Relaxed structures from a DFT study of interstitial Mg in MoS2 (R3m)

They can include metastable forms and reference structures, such as a clean host or a free molecule. Learned potentials proposed many of the starting structures, and made any amorphous part.

A periodic cell (MgMo16S32, charge +2), relaxed in r2SCAN+rVV10:
49
Lattice="6.3508 -3.6667 -6.1949 0 7.3333 -6.1949 6.3508 3.6667 6.1949" pbc="T T T"
Mg 7.946 4.585 -9.285
S 6.312 3.641 -7.704
Mo 3.177 1.833 -6.196
Mo 6.352 1.81 -6.184
Mo 4.744 4.594 -6.187
Mo 7.94 4.583 -6.16
S 6.327 -1.822 -4.691
S 1.589 6.386 -4.693
S 4.752 0.914 -4.637
S 7.941 0.898 -4.637
S 3.17 3.656 -4.638
S 6.338 3.66 -4.629
S 9.543 3.659 -4.629
S 4.747 6.425 -4.64
S 7.94 6.432 -4.629
S 11.132 6.425 -4.639
S 4.767 -0.919 -1.569
S 3.192 1.842 -1.58
S 6.356 1.839 -1.563
S 9.524 1.839 -1.563
S 1.589 4.585 -1.564
S 4.772 4.583 -1.561
S 7.94 4.582 -1.558
S 11.109 4.582 -1.56
S 6.355 7.326 -1.563
S 9.526 7.325 -1.563
S 7.94 -0.869 -1.511
S 3.218 7.308 -1.508
Mo 3.184 -0.006 -0.04
Mo 6.332 0.011 0.008
Mo 9.548 0.011 0.009
Mo 7.941 2.748 0
Mo 1.589 2.757 -0.036
Mo 4.788 2.761 -0.014
Mo 11.094 2.76 -0.013
Mo 3.178 5.476 0.01
Mo 6.352 5.5 -0.001
Mo 7.94 8.223 -0.015
Mo 4.787 8.261 0.009
S 3.203 1.846 1.502
S 6.358 1.842 1.558
S 9.523 1.842 1.558
S 4.778 4.581 1.558
S 7.941 4.582 1.556
S 6.36 7.323 1.557
S 4.762 2.748 4.627
S 7.94 2.732 4.613
S 6.338 5.509 4.615
Mo 6.345 3.66 6.156

A periodic cell (MgMo16S32), relaxed in r2SCAN+rVV10:
49
Lattice="6.3508 -3.6667 -6.1949 0 7.3333 -6.1949 6.3508 3.6667 6.1949" pbc="T T T"
Mo 6.364 3.698 -12.25
S 6.363 3.678 -7.773
S 7.986 6.425 -7.711
S 11.11 6.412 -7.417
Mo 7.896 -0.897 -6.257
Mo 3.238 7.289 -6.254
Mo 6.287 7.288 -6.257
Mo 4.764 -0.917 -6.179
Mo 6.333 1.833 -6.234
Mo 1.587 4.578 -6.182
Mo 4.759 4.595 -6.231
Mo 7.942 4.576 -6.18
Mo 11.11 4.528 -6.057
Mo 9.51 7.364 -6.055
S 7.93 0.921 -4.693
S 3.199 3.657 -4.659
S 6.324 3.659 -4.66
S 6.359 -1.755 -4.588
S 4.761 0.946 -4.644
S 9.473 3.611 -4.59
S 1.668 6.406 -4.615
S 4.762 6.407 -4.636
S 7.854 6.406 -4.617
S 11.112 6.411 -4.47
S 4.759 -0.959 -1.667
S 3.153 1.819 -1.628
S 6.37 1.816 -1.633
S 1.567 4.6 -1.612
S 4.758 4.6 -1.647
S 7.956 4.6 -1.615
S 11.113 4.561 -1.598
S 9.509 7.345 -1.581
S 9.566 1.782 -1.544
S 12.662 1.783 -1.541
S 3.211 7.382 -1.538
S 6.309 7.386 -1.537
S 7.887 10.095 -1.515
Mo 4.767 2.742 -0.109
Mo 7.978 2.768 -0.068
Mo 3.156 5.511 -0.06
Mo 6.368 5.51 -0.063
Mo 9.542 5.501 -0.042
S 3.101 1.798 1.442
S 6.431 1.793 1.436
S 7.944 4.586 1.497
S 4.763 4.672 1.465
S 9.514 1.913 1.605
S 6.401 7.278 1.602
Mg 4.78 2.73 2.758

A periodic cell (MgMo16S32, charge +1, atomic moments summing to 0.8 μB), relaxed in r2SCAN+rVV10:
49
Lattice="6.3508 -3.6667 -6.1949 0 7.3333 -6.1949 6.3508 3.6667 6.1949" pbc="T T T"
Mg 7.943 4.581 -9.278
S 6.316 3.644 -7.701
Mo 6.365 1.808 -6.179
Mo 9.516 1.808 -6.179
Mo 4.739 4.594 -6.184
Mo 7.942 4.583 -6.149
S 6.333 -1.822 -4.689
S 1.589 6.392 -4.683
S 4.751 0.911 -4.643
S 7.94 0.895 -4.626
S 3.163 3.659 -4.635
S 6.337 3.661 -4.621
S 9.544 3.66 -4.62
S 4.746 6.428 -4.643
S 7.94 6.435 -4.612
S 11.135 6.428 -4.642
S 4.769 -0.919 -1.562
S 3.187 1.841 -1.588
S 6.362 1.835 -1.567
S 9.52 1.834 -1.565
S 1.589 4.588 -1.576
S 4.766 4.588 -1.556
S 7.94 4.58 -1.57
S 11.114 4.587 -1.555
S 6.355 7.325 -1.569
S 9.525 7.324 -1.57
S 7.94 -0.873 -1.519
S 3.214 7.31 -1.506
Mo 3.174 -0.006 -0.041
Mo 6.34 0.012 0.013
Mo 9.541 0.01 0.014
Mo 1.589 2.76 -0.038
Mo 4.79 2.754 -0.024
Mo 7.94 2.75 -0.002
Mo 11.093 2.754 -0.022
Mo 6.362 5.499 -0.005
Mo 9.519 5.5 -0.004
Mo 7.942 8.225 -0.024
Mo 4.789 8.26 0.011
S 3.197 1.845 1.505
S 6.36 1.844 1.562
S 9.521 1.844 1.562
S 4.779 4.576 1.551
S 7.94 4.584 1.559
S 6.367 7.326 1.559
S 4.759 2.748 4.632
S 7.94 2.731 4.596
S 6.342 5.508 4.607
Mo 6.355 3.661 6.153

A periodic cell (MgMo32S64, charge +1, atomic moments summing to 0.8 μB), relaxed in r2SCAN+rVV10:
97
Lattice="-12.7017 0 0 -6.3508 -11 0 -6.3508 -3.6667 12.3898" pbc="T T T"
Mo -19.048 -10.995 0.018
Mo -15.881 -10.998 0.017
Mo -12.726 -10.997 0.043
Mo -9.503 -10.994 0.043
Mo -17.466 -8.255 0.017
Mo -14.292 -8.249 0.022
Mo -11.113 -8.247 0.022
Mo -7.937 -8.249 0.022
Mo -15.88 -5.518 0.043
Mo -12.703 -5.499 0.023
Mo -9.526 -5.5 0.023
Mo -6.349 -5.523 0.041
Mo -14.274 -2.735 0.045
Mo -11.115 -2.747 0.022
Mo -7.957 -2.732 0.043
Mo -4.763 -2.749 0.07
S -15.882 -9.168 1.572
S -12.705 -9.159 1.582
S -9.522 -9.158 1.584
S -6.347 -9.168 1.574
S -14.284 -6.424 1.585
S -11.114 -6.416 1.575
S -7.945 -6.425 1.585
S -4.762 -6.435 1.589
S -12.691 -3.668 1.585
S -9.537 -3.668 1.585
S -6.362 -3.674 1.598
S -3.165 -3.673 1.602
S -11.114 -0.912 1.573
S -7.956 -0.907 1.594
S -4.763 -0.905 1.597
S -1.569 -0.907 1.593
S -19.048 -10.999 4.623
S -15.879 -10.999 4.624
S -12.707 -11.011 4.606
S -9.521 -11.009 4.608
S -17.463 -8.254 4.622
S -14.302 -8.258 4.605
S -11.112 -8.264 4.593
S -7.924 -8.258 4.604
S -15.889 -5.499 4.604
S -12.712 -5.492 4.591
S -9.515 -5.492 4.589
S -6.34 -5.498 4.606
S -14.294 -2.742 4.606
S -11.113 -2.735 4.606
S -7.931 -2.741 4.606
S -4.762 -2.75 4.616
Mo -11.119 -10.11 6.147
Mo -12.711 -7.337 6.137
Mo -9.515 -7.335 6.137
Mo -14.313 -4.575 6.148
Mo -11.113 -4.573 6.138
Mo -7.92 -4.572 6.147
Mo -17.465 -10.084 6.179
Mo -14.287 -10.087 6.169
Mo -7.94 -10.085 6.168
Mo -15.878 -7.327 6.168
Mo -6.35 -7.328 6.167
Mo -4.762 -4.582 6.168
Mo -12.704 -1.834 6.169
Mo -9.521 -1.834 6.169
Mo -6.35 -1.833 6.17
Mo -3.177 -1.835 6.169
S -19.058 -11.003 7.731
S -15.872 -11.004 7.731
S -12.7 -11.009 7.726
S -9.531 -11.007 7.718
S -11.113 -8.272 7.685
S -17.465 -8.242 7.729
S -14.29 -8.249 7.714
S -7.937 -8.25 7.714
S -15.885 -5.495 7.725
S -12.72 -5.49 7.687
S -9.508 -5.491 7.69
S -6.345 -5.493 7.721
S -14.298 -2.752 7.72
S -11.114 -2.751 7.715
S -4.763 -2.751 7.728
S -7.929 -2.749 7.723
Mg -11.115 -6.418 9.309
S -12.702 -12.832 10.848
S -17.464 -4.583 10.85
S -22.228 -12.833 10.851
S -19.056 -12.834 10.866
S -15.871 -12.834 10.863
S -20.641 -10.086 10.863
S -17.465 -10.081 10.854
S -14.288 -10.088 10.861
S -11.112 -10.09 10.865
S -12.736 -7.353 10.898
S -9.492 -7.35 10.896
S -19.05 -7.329 10.862
S -15.88 -7.33 10.862
S -14.298 -4.58 10.861
S -7.928 -4.58 10.864
S -11.113 -4.544 10.9

A periodic cell (MgMo32S64, charge +2), relaxed in r2SCAN+rVV10:
97
Lattice="-12.7017 0 0 -6.3508 -11 0 -6.3508 -3.6667 12.3898" pbc="T T T"
Mo -19.05 -10.999 0.012
Mo -15.88 -10.999 0.012
Mo -12.721 -10.992 0.03
Mo -9.507 -10.992 0.031
Mo -17.465 -8.253 0.012
Mo -14.291 -8.251 0.017
Mo -11.114 -8.252 0.019
Mo -7.937 -8.251 0.017
Mo -15.88 -5.521 0.031
Mo -12.704 -5.499 0.019
Mo -9.525 -5.499 0.019
Mo -6.348 -5.521 0.031
Mo -14.273 -2.737 0.031
Mo -11.114 -2.748 0.017
Mo -7.955 -2.738 0.031
Mo -4.763 -2.75 0.052
S -15.881 -9.169 1.568
S -12.706 -9.16 1.577
S -9.522 -9.16 1.577
S -6.347 -9.169 1.568
S -14.286 -6.424 1.577
S -11.114 -6.417 1.57
S -7.942 -6.424 1.577
S -4.763 -6.433 1.583
S -12.694 -3.666 1.577
S -9.534 -3.666 1.577
S -6.36 -3.672 1.583
S -3.167 -3.672 1.583
S -11.114 -0.912 1.568
S -7.953 -0.909 1.583
S -4.763 -0.906 1.583
S -1.574 -0.909 1.584
S -19.05 -10.999 4.622
S -15.88 -10.999 4.622
S -12.705 -11.008 4.612
S -9.523 -11.008 4.612
S -17.465 -8.253 4.621
S -14.301 -8.257 4.605
S -11.114 -8.267 4.599
S -7.927 -8.257 4.606
S -15.886 -5.499 4.612
S -12.716 -5.492 4.6
S -9.513 -5.492 4.6
S -6.342 -5.499 4.612
S -4.763 -2.75 4.618
S -14.295 -2.743 4.612
S -11.114 -2.737 4.606
S -7.933 -2.743 4.612
Mo -12.713 -7.341 6.139
Mo -9.515 -7.341 6.139
Mo -11.114 -4.571 6.139
Mo -17.465 -10.084 6.179
Mo -14.289 -10.085 6.17
Mo -11.114 -10.108 6.16
Mo -7.939 -10.085 6.17
Mo -15.877 -7.333 6.17
Mo -6.351 -7.333 6.17
Mo -14.31 -4.572 6.161
Mo -7.918 -4.572 6.16
Mo -4.763 -4.583 6.172
Mo -12.703 -1.834 6.17
Mo -9.525 -1.834 6.17
Mo -6.35 -1.834 6.172
Mo -3.176 -1.834 6.172
S -19.056 -11.002 7.729
S -15.873 -11.002 7.729
S -12.703 -11.008 7.724
S -9.526 -11.008 7.724
S -11.114 -8.276 7.684
S -17.465 -8.246 7.729
S -14.288 -8.249 7.718
S -7.941 -8.249 7.718
S -15.884 -5.497 7.724
S -12.724 -5.488 7.684
S -9.504 -5.488 7.683
S -6.344 -5.497 7.724
S -11.114 -2.753 7.718
S -4.763 -2.751 7.729
S -14.296 -2.746 7.724
S -7.932 -2.746 7.724
Mg -11.111 -6.416 9.299
S -22.228 -12.833 10.846
S -12.702 -12.833 10.847
S -17.465 -4.583 10.846
S -19.058 -12.831 10.856
S -15.872 -12.83 10.856
S -20.641 -10.089 10.856
S -17.465 -10.084 10.854
S -14.289 -10.089 10.856
S -11.114 -10.091 10.855
S -12.74 -7.356 10.891
S -9.488 -7.356 10.892
S -19.048 -7.33 10.856
S -15.882 -7.33 10.856
S -14.296 -4.58 10.855
S -7.932 -4.579 10.855
S -11.114 -4.539 10.892

A periodic cell (MgMo16S32, charge +2), relaxed in HSE06:
49
Lattice="6.3508 -3.6667 -6.1949 0 7.3333 -6.1949 6.3508 3.6667 6.1949" pbc="T T T"
Mg 7.946 4.585 -9.285
S 4.758 0.917 -7.736
S 7.94 0.919 -7.739
S 6.312 3.642 -7.685
S 4.767 6.415 -7.744
Mo 3.177 1.832 -6.196
Mo 6.352 1.809 -6.184
Mo 4.744 4.593 -6.187
Mo 7.941 4.582 -6.16
S 6.327 -1.822 -4.71
S 4.752 0.914 -4.656
S 7.941 0.898 -4.656
S 3.17 3.656 -4.657
S 1.589 6.386 -4.712
S 4.747 6.425 -4.659
S 11.133 6.425 -4.658
S 6.338 3.66 -4.648
S 9.543 3.659 -4.648
S 7.94 6.432 -4.649
S 3.191 1.843 -1.561
S 12.689 1.843 -1.561
S 7.939 10.066 -1.563
S 7.94 -0.868 -1.492
S 6.356 1.84 -1.544
S 9.524 1.84 -1.543
S 4.771 4.583 -1.542
S 7.94 4.583 -1.539
S 3.218 7.308 -1.489
S 6.354 7.326 -1.544
S 9.525 7.326 -1.544
S 4.761 10.082 -1.549
Mo 3.184 -0.007 -0.04
Mo 6.332 0.011 0.008
Mo 9.549 0.011 0.009
Mo 7.941 2.747 0
Mo 1.59 2.757 -0.036
Mo 4.788 2.76 -0.014
Mo 11.094 2.76 -0.013
Mo 3.178 5.475 0.01
Mo 6.353 5.499 -0.001
Mo 7.941 8.222 -0.015
Mo 4.787 8.26 0.009
S 3.203 1.846 1.483
S 6.358 1.842 1.539
S 9.523 1.842 1.539
S 4.778 4.581 1.539
S 7.941 4.582 1.537
S 6.36 7.323 1.538
Mo 6.346 3.66 6.156

A periodic cell (MgMo16S32, charge +1, net moment 1 μB), relaxed in HSE06:
49
Lattice="6.3508 -3.6667 -6.1949 0 7.3333 -6.1949 6.3508 3.6667 6.1949" pbc="T T T"
Mg 7.942 4.582 -9.275
S 4.759 0.919 -7.732
S 6.313 3.647 -7.684
Mo 6.36 1.799 -6.182
Mo 4.728 4.606 -6.187
Mo 7.946 4.567 -6.151
S 6.336 -1.824 -4.709
S 4.751 0.912 -4.659
S 7.941 0.895 -4.655
S 3.166 3.656 -4.655
S 6.328 3.658 -4.651
S 1.589 6.399 -4.711
S 4.745 6.425 -4.658
S 7.939 6.436 -4.657
S 11.136 6.424 -4.657
S 9.554 3.656 -4.648
S 4.766 -0.919 -1.551
S 3.192 1.844 -1.559
S 12.687 1.844 -1.559
S 4.762 10.08 -1.551
S 7.939 10.066 -1.558
S 7.939 -0.875 -1.49
S 6.359 1.838 -1.543
S 9.522 1.837 -1.54
S 1.589 4.587 -1.549
S 4.77 4.586 -1.538
S 7.94 4.581 -1.543
S 3.217 7.311 -1.491
S 6.354 7.323 -1.546
S 9.526 7.322 -1.547
Mo 3.191 -0.003 -0.04
Mo 6.313 0.018 0.009
Mo 9.567 0.014 0.01
Mo 1.588 2.761 -0.04
Mo 4.794 2.761 -0.014
Mo 7.939 2.751 -0.003
Mo 11.091 2.761 -0.013
Mo 3.171 5.466 0.012
Mo 6.36 5.498 -0.002
Mo 9.521 5.5 -0.002
Mo 7.943 8.211 -0.018
Mo 4.798 8.271 0.008
S 3.194 1.843 1.485
S 6.359 1.844 1.538
S 9.522 1.843 1.537
S 4.779 4.577 1.535
S 7.941 4.582 1.537
S 6.364 7.323 1.538
Mo 6.338 3.664 6.154

A periodic cell (MgMo16S32), relaxed in HSE06:
49
Lattice="6.3508 -3.6667 -6.1949 0 7.3333 -6.1949 6.3508 3.6667 6.1949" pbc="T T T"
Mg 7.939 4.574 -9.228
S 6.337 -1.823 -7.721
S 4.763 0.921 -7.687
S 7.941 0.911 -7.722
S 1.585 6.404 -7.722
S 4.758 6.422 -7.712
S 11.111 6.414 -7.714
S 7.936 6.455 -7.663
S 6.315 3.653 -7.644
Mo 4.749 -0.914 -6.174
Mo 7.933 -0.901 -6.194
Mo 3.155 1.84 -6.164
Mo 1.613 4.542 -6.182
Mo 4.698 4.608 -6.16
Mo 11.129 4.602 -6.155
Mo 3.189 7.33 -6.196
Mo 9.562 7.337 -6.152
Mo 6.388 1.795 -6.145
Mo 9.499 1.808 -6.144
Mo 7.98 4.561 -6.12
S 6.337 -1.828 -4.667
S 1.584 6.407 -4.665
S 4.754 0.917 -4.632
S 7.942 0.891 -4.603
S 3.164 3.656 -4.61
S 6.33 3.669 -4.63
S 9.557 3.654 -4.6
S 4.749 6.428 -4.629
S 7.935 6.433 -4.62
S 11.131 6.421 -4.626
S 3.188 1.845 -1.524
S 6.359 1.84 -1.514
S 9.523 1.836 -1.506
S 4.763 4.588 -1.494
S 7.94 4.575 -1.516
S 3.219 7.303 -1.473
S 6.356 7.325 -1.506
S 9.519 7.315 -1.531
Mo 6.313 0.023 0.038
Mo 12.681 0.002 -0.005
Mo 4.802 2.752 0.017
Mo 7.934 2.752 0.03
Mo 6.374 5.492 0.031
S 3.188 1.844 1.53
S 6.36 1.842 1.574
S 9.52 1.839 1.573
S 4.776 4.578 1.563
S 7.941 4.58 1.576
S 6.367 7.328 1.562

A periodic cell (MgMo16S32), relaxed in HSE06:
49
Lattice="6.3508 -3.6667 -6.1949 0 7.3333 -6.1949 6.3508 3.6667 6.1949" pbc="T T T"
Mo 6.422 3.723 -12.288
S 7.897 0.941 -7.79
S 4.77 6.386 -7.771
S 6.371 3.68 -7.739
S 9.531 3.698 -7.711
S 7.976 6.411 -7.716
S 11.125 6.415 -7.408
Mo 7.842 -0.851 -6.237
Mo 6.355 1.843 -6.222
Mo 9.446 1.846 -6.246
Mo 1.599 4.59 -6.185
Mo 4.76 4.568 -6.22
Mo 7.947 4.594 -6.182
Mo 3.198 7.286 -6.242
Mo 6.352 7.289 -6.238
Mo 11.101 4.513 -6.091
Mo 9.472 7.368 -6.092
S 4.757 0.934 -4.688
S 7.908 0.938 -4.686
S 3.186 3.654 -4.678
S 6.341 3.66 -4.677
S 4.769 6.392 -4.697
S 6.353 -1.777 -4.615
S 9.47 3.616 -4.636
S 1.662 6.398 -4.632
S 7.878 6.398 -4.626
S 11.124 6.414 -4.591
S 3.124 1.832 -1.562
S 6.398 1.808 -1.582
S 4.753 4.607 -1.573
S 7.969 4.594 -1.596
S 9.545 1.799 -1.516
S 12.669 1.8 -1.531
S 11.11 4.563 -1.537
S 9.508 7.341 -1.55
S 6.341 7.363 -1.512
S 7.912 10.079 -1.52
Mo 4.791 2.724 -0.104
Mo 6.417 5.495 -0.054
Mo 11.12 2.721 0.012
Mo 7.979 2.796 -0.045
Mo 9.514 5.507 -0.031
S 3.091 1.814 1.41
S 6.426 1.799 1.432
S 4.757 4.648 1.411
S 7.958 4.593 1.505
S 6.405 7.279 1.55
S 9.51 1.89 1.564
Mg 4.746 2.748 2.748

A periodic cell (MgMo16S32, charge +2), relaxed in DD-RSH-CAM:
49
Lattice="6.3508 -3.6667 -6.1949 0 7.3333 -6.1949 6.3508 3.6667 6.1949" pbc="T T T"
Mg 7.946 4.585 -9.285
S 4.758 0.917 -7.736
S 7.94 0.919 -7.739
S 6.312 3.642 -7.685
S 4.767 6.415 -7.744
Mo 3.177 1.832 -6.196
Mo 6.352 1.809 -6.184
Mo 4.744 4.593 -6.187
Mo 7.941 4.582 -6.16
S 6.327 -1.822 -4.711
S 4.752 0.914 -4.656
S 7.941 0.898 -4.657
S 3.17 3.656 -4.657
S 1.589 6.386 -4.713
S 4.747 6.425 -4.66
S 11.133 6.425 -4.658
S 6.338 3.66 -4.649
S 9.543 3.659 -4.649
S 7.94 6.432 -4.649
S 3.191 1.843 -1.561
S 12.689 1.843 -1.56
S 7.939 10.066 -1.562
S 7.94 -0.868 -1.491
S 6.356 1.84 -1.543
S 9.524 1.84 -1.543
S 4.771 4.583 -1.541
S 7.94 4.583 -1.538
S 3.218 7.309 -1.488
S 6.354 7.326 -1.544
S 9.525 7.326 -1.544
S 4.761 10.082 -1.549
Mo 3.184 -0.007 -0.04
Mo 6.332 0.011 0.008
Mo 9.549 0.011 0.009
Mo 7.941 2.747 0
Mo 1.59 2.757 -0.036
Mo 4.788 2.76 -0.014
Mo 11.094 2.76 -0.013
Mo 3.178 5.475 0.01
Mo 6.353 5.499 -0.001
Mo 7.941 8.222 -0.015
Mo 4.787 8.26 0.009
S 3.203 1.846 1.482
S 6.358 1.842 1.538
S 9.523 1.842 1.539
S 4.778 4.581 1.539
S 7.941 4.582 1.537
S 6.36 7.323 1.538
Mo 6.346 3.66 6.156

A periodic cell (MgMo16S32, charge +1, net moment 1 μB), relaxed in DD-RSH-CAM:
49
Lattice="6.3508 -3.6667 -6.1949 0 7.3333 -6.1949 6.3508 3.6667 6.1949" pbc="T T T"
Mg 7.942 4.582 -9.275
S 4.759 0.919 -7.731
S 6.313 3.647 -7.684
Mo 6.362 1.8 -6.182
Mo 4.729 4.604 -6.187
Mo 7.945 4.568 -6.15
S 6.337 -1.824 -4.71
S 4.752 0.911 -4.66
S 7.94 0.895 -4.654
S 3.166 3.657 -4.655
S 1.589 6.4 -4.709
S 4.746 6.425 -4.66
S 7.939 6.437 -4.653
S 11.136 6.425 -4.659
S 6.329 3.658 -4.65
S 9.553 3.656 -4.647
S 3.191 1.844 -1.561
S 12.688 1.843 -1.561
S 1.589 4.588 -1.55
S 7.939 10.067 -1.561
S 4.766 -0.918 -1.55
S 7.939 -0.875 -1.492
S 6.36 1.838 -1.543
S 9.521 1.837 -1.54
S 4.769 4.586 -1.537
S 7.94 4.582 -1.541
S 3.217 7.312 -1.49
S 6.354 7.323 -1.546
S 9.526 7.322 -1.548
S 4.762 10.081 -1.55
Mo 3.189 -0.004 -0.041
Mo 6.317 0.017 0.009
Mo 9.563 0.013 0.01
Mo 1.589 2.762 -0.04
Mo 4.793 2.758 -0.016
Mo 7.939 2.751 -0.003
Mo 11.092 2.758 -0.014
Mo 3.17 5.468 0.013
Mo 6.36 5.498 -0.001
Mo 9.521 5.5 -0.001
Mo 7.943 8.213 -0.019
Mo 4.797 8.27 0.008
S 3.193 1.843 1.485
S 6.359 1.844 1.539
S 9.521 1.843 1.538
S 4.779 4.576 1.534
S 7.941 4.583 1.538
S 6.365 7.324 1.538
Mo 6.34 3.664 6.154

A periodic cell (MgMo16S32, net moment 2 μB), relaxed in DD-RSH-CAM:
49
Lattice="6.3508 -3.6667 -6.1949 0 7.3333 -6.1949 6.3508 3.6667 6.1949" pbc="T T T"
Mg 7.935 4.574 -9.239
S 6.345 -1.825 -7.736
S 4.767 0.923 -7.688
S 7.939 0.922 -7.73
S 3.174 3.656 -7.72
S 4.771 6.417 -7.7
S 7.94 6.449 -7.669
S 11.107 6.416 -7.702
S 9.556 3.648 -7.649
S 6.322 3.651 -7.643
Mo 7.939 -0.902 -6.199
Mo 4.729 4.596 -6.15
Mo 3.163 7.326 -6.205
Mo 6.384 1.805 -6.14
Mo 9.497 1.809 -6.14
Mo 7.949 4.577 -6.102
Mo 11.141 4.596 -6.15
Mo 6.349 7.344 -6.145
Mo 9.533 7.34 -6.144
S 6.341 -1.826 -4.669
S 1.589 6.4 -4.655
S 4.75 0.908 -4.637
S 7.94 0.889 -4.595
S 3.157 3.661 -4.619
S 6.331 3.663 -4.6
S 9.551 3.661 -4.593
S 4.743 6.432 -4.633
S 7.94 6.438 -4.582
S 11.138 6.431 -4.632
S 7.939 10.065 -1.565
S 3.181 1.842 -1.541
S 6.365 1.832 -1.516
S 9.514 1.833 -1.513
S 4.758 4.59 -1.494
S 7.939 4.575 -1.53
S 6.353 7.325 -1.519
Mo 0.015 -0.006 -0.011
Mo 4.792 2.743 0.005
Mo 11.093 2.744 0.007
Mo 7.938 2.752 0.031
Mo 6.375 5.495 0.026
Mo 9.505 5.499 0.026
Mo 7.946 8.225 0.004
S 3.187 1.843 1.528
S 6.361 1.845 1.58
S 9.518 1.846 1.579
S 4.778 4.572 1.557
S 7.94 4.584 1.58
S 6.373 7.329 1.57

A periodic cell (MgMo16S32), relaxed in DD-RSH-CAM:
49
Lattice="6.3508 -3.6667 -6.1949 0 7.3333 -6.1949 6.3508 3.6667 6.1949" pbc="T T T"
Mo 6.366 3.701 -12.267
S 7.91 0.935 -7.792
S 4.762 6.367 -7.823
S 6.367 3.677 -7.746
S 9.547 3.708 -7.706
S 1.546 6.425 -7.692
S 7.976 6.422 -7.693
S 11.112 6.412 -7.422
Mo 9.47 1.846 -6.251
Mo 6.283 7.286 -6.252
Mo 4.769 -0.929 -6.179
Mo 7.878 -0.87 -6.246
Mo 6.354 1.836 -6.229
Mo 1.593 4.582 -6.181
Mo 4.759 4.583 -6.225
Mo 7.942 4.581 -6.179
Mo 3.248 7.279 -6.249
Mo 11.106 4.533 -6.071
Mo 9.511 7.36 -6.071
S 4.76 0.944 -4.68
S 7.922 0.927 -4.699
S 3.192 3.654 -4.679
S 6.332 3.656 -4.679
S 4.765 6.389 -4.662
S 6.363 -1.765 -4.619
S 9.474 3.612 -4.625
S 1.666 6.409 -4.641
S 7.858 6.408 -4.641
S 11.115 6.407 -4.524
S 3.138 1.821 -1.588
S 6.385 1.815 -1.6
S 4.758 4.61 -1.598
S 7.962 4.599 -1.6
S 11.112 4.568 -1.553
S 9.507 7.343 -1.554
S 9.554 1.792 -1.515
S 12.669 1.791 -1.518
S 6.323 7.377 -1.508
Mo 4.777 2.731 -0.11
Mo 7.979 2.792 -0.055
Mo 6.404 5.503 -0.059
Mo 9.52 5.506 -0.037
S 3.104 1.806 1.42
S 6.425 1.802 1.424
S 4.761 4.654 1.426
S 7.952 4.591 1.494
S 9.511 1.903 1.569
S 6.4 7.278 1.564
Mg 4.767 2.737 2.745
